Relaxed structures: Mg5Au4Ge

One point defect at a time was put into Mg5Au4Ge: Mg vacancy (site 2 of 3); Mg vacancy (site 3 of 3). The perfect cell has 40 atoms. Its lattice was held, and the atoms relaxed.

A neutral Mg vacancy (site 2 of 3) in Mg5Au4Ge (P4/mmm), 40-atom cell, relaxed in r2SCAN:
{"group": "I4mm", "cell": {"a": 6.493, "c": 33.778}, "sites": [["Au", "8c", 0.2311, 0.2311, 0.1444], ["Au", "8c", 0.2397, 0.2397, 0.0512], ["Au", "8c", 0.2426, 0.2426, 0.353], ["Au", "8c", 0.2484, 0.2484, 0.4521], ["Ge", "8c", 0.2271, 0.2271, 0.7488], ["Mg", "2a", 0, 0, 0.0001], ["Mg", "2a", 0, 0, 0.2007], ["Mg", "2a", 0, 0, 0.2994], ["Mg", "2a", 0, 0, 0.4037], ["Mg", "2a", 0, 0, 0.5041], ["Mg", "2a", 0, 0, 0.5979], ["Mg", "2a", 0, 0, 0.6872], ["Mg", "2a", 0, 0, 0.8083], ["Mg", "2a", 0, 0, 0.9021], ["Mg", "4b", 0, 0.5, 0.0016], ["Mg", "4b", 0, 0.5, 0.0981], ["Mg", "4b", 0, 0.5, 0.1946], ["Mg", "4b", 0, 0.5, 0.303], ["Mg", "4b", 0, 0.5, 0.4024]]}

A neutral Mg vacancy (site 2 of 3) in Mg5Au4Ge (P4/mmm), 40-atom cell, relaxed in PBEsol:
{"group": "I4mm", "cell": {"a": 6.475, "c": 33.616}, "sites": [["Au", "8c", 0.23, 0.23, 0.144], ["Au", "8c", 0.2377, 0.2377, 0.0516], ["Au", "8c", 0.2429, 0.2429, 0.3531], ["Au", "8c", 0.2477, 0.2477, 0.4523], ["Ge", "8c", 0.2275, 0.2275, 0.7487], ["Mg", "2a", 0, 0, 0.2004], ["Mg", "2a", 0, 0, 0.2997], ["Mg", "2a", 0, 0, 0.4037], ["Mg", "2a", 0, 0, 0.5045], ["Mg", "2a", 0, 0, 0.5976], ["Mg", "2a", 0, 0, 0.6866], ["Mg", "2a", 0, 0, 0.8084], ["Mg", "2a", 0, 0, 0.9024], ["Mg", "2a", 0, 0, 0.9999], ["Mg", "4b", 0, 0.5, 0.0019], ["Mg", "4b", 0, 0.5, 0.098], ["Mg", "4b", 0, 0.5, 0.1941], ["Mg", "4b", 0, 0.5, 0.3033], ["Mg", "4b", 0, 0.5, 0.4026]]}

A neutral Mg vacancy (site 3 of 3) in Mg5Au4Ge (P4/mmm), 40-atom cell, relaxed in r2SCAN (doubtful: the result may have an error that comes from the set-up or the analysis):
{"group": "I4mm", "cell": {"a": 6.493, "c": 33.778}, "sites": [["Au", "8c", 0.2411, 0.2411, 0.8507], ["Au", "8c", 0.2446, 0.2446, 0.1503], ["Au", "8c", 0.2479, 0.2479, 0.5505], ["Au", "8c", 0.248, 0.248, 0.4507], ["Ge", "8c", 0.2219, 0.2219, 0.2467], ["Mg", "2a", 0, 0, 0.0009], ["Mg", "2a", 0, 0, 0.0998], ["Mg", "2a", 0, 0, 0.3068], ["Mg", "2a", 0, 0, 0.3998], ["Mg", "2a", 0, 0, 0.5008], ["Mg", "2a", 0, 0, 0.6025], ["Mg", "2a", 0, 0, 0.7], ["Mg", "2a", 0, 0, 0.796], ["Mg", "2a", 0, 0, 0.9026], ["Mg", "4b", 0, 0.5, 0.0007], ["Mg", "4b", 0, 0.5, 0.1002], ["Mg", "4b", 0, 0.5, 0.1974], ["Mg", "4b", 0, 0.5, 0.3007], ["Mg", "4b", 0, 0.5, 0.4006]]}

A neutral Mg vacancy (site 3 of 3) in Mg5Au4Ge (P4/mmm), 40-atom cell, relaxed in PBEsol (doubtful: the result may have an error that comes from the set-up or the analysis):
{"group": "I4mm", "cell": {"a": 6.475, "c": 33.616}, "sites": [["Au", "8c", 0.2404, 0.2404, 0.1509], ["Au", "8c", 0.2404, 0.2404, 0.8506], ["Au", "8c", 0.2466, 0.2466, 0.5508], ["Au", "8c", 0.2482, 0.2482, 0.4508], ["Ge", "8c", 0.2208, 0.2208, 0.246], ["Mg", "2a", 0, 0, 0.0012], ["Mg", "2a", 0, 0, 0.0992], ["Mg", "2a", 0, 0, 0.307], ["Mg", "2a", 0, 0, 0.3998], ["Mg", "2a", 0, 0, 0.5007], ["Mg", "2a", 0, 0, 0.6035], ["Mg", "2a", 0, 0, 0.6991], ["Mg", "2a", 0, 0, 0.7956], ["Mg", "2a", 0, 0, 0.9027], ["Mg", "4b", 0, 0.5, 0.0008], ["Mg", "4b", 0, 0.5, 0.1005], ["Mg", "4b", 0, 0.5, 0.1971], ["Mg", "4b", 0, 0.5, 0.3006], ["Mg", "4b", 0, 0.5, 0.4006]]}
